Fe2Ni2Co (P4/m)

Fe2Ni2Co was modelled from Fe4Co (I4/m; itself made from Fe by substitution) by making a 1 + 1 superlattice of Fe and Ni (001) planes.

Method
PBEsol: plane-wave DFT (VASP), gave the structure
SevenNet-l3i5: machine-learned potential, relaxed for itself
revTPSS: meta-GGA DFT (VASP), at the PBEsol geometry

Computing times, on virtual CPUs of a shared Intel Xeon server
Method | k-points | One run
PBEsol (VASP) | 11×5×5 | 2.6 min on 4 CPUs
revTPSS (VASP) | 11×5×5 | 4.5 min on 8 CPUs
SevenNet-l3i5 | n/a | 1.3 s on 1 CPU
One run is the wall time to compute the 10-atom cell from scratch, at fixed geometry with those k-points, plus any analysis of its bands, orbitals and charges, which differs between methods.

The cell's proportions changed by 41% as it relaxed. The density of states is a broadened average over interpolated bands, and can be 20% or more from the value at the Fermi level itself. The spins were started parallel, and another order may lie lower. A review of the runs doubts the density of states, as the average over energy may be far from the value at the Fermi level itself, and can even change the other way.

Structure
The crystal is tetragonal (P4/m). Its primitive cell in fractional coordinates:
a, b, c = 3.488, 5.537, 5.537 Å; α, β, γ = 90°, 90°, 90°
Ni 0 0.2023 0.5962
Ni 0 0.4038 0.2023
Ni 0 0.5962 0.7977
Ni 0 0.7977 0.4038
Fe 0.5 0.6998 0.104
Fe 0.5 0.896 0.6998
Fe 0.5 0.104 0.3002
Fe 0.5 0.3002 0.896
Co 0 0 0
Co 0.5 0.5 0.5

Properties
Property | Method and value
Formation energy (eV/atom) | PBEsol gives −0.032, SevenNet-l3i5 gives −0.091
Spin moment per atom (μB) | PBEsol gives 1.59, revTPSS gives 1.63
Volume per atom (Å³) | PBEsol gives 10.70, SevenNet-l3i5 gives 11.09
Bulk modulus (GPa) | SevenNet-l3i5 gives 196
Density of states within 0.4 eV of E_F (states/eV per atom) | PBEsol gives 0.93, revTPSS gives 0.79

It has no band gap in PBEsol, and the states at the Fermi level are mainly Fe d, Ni d and Co d.

Stability
At 0 K, SevenNet-l3i5 finds no imaginary vibration in a supercell of 80 atoms.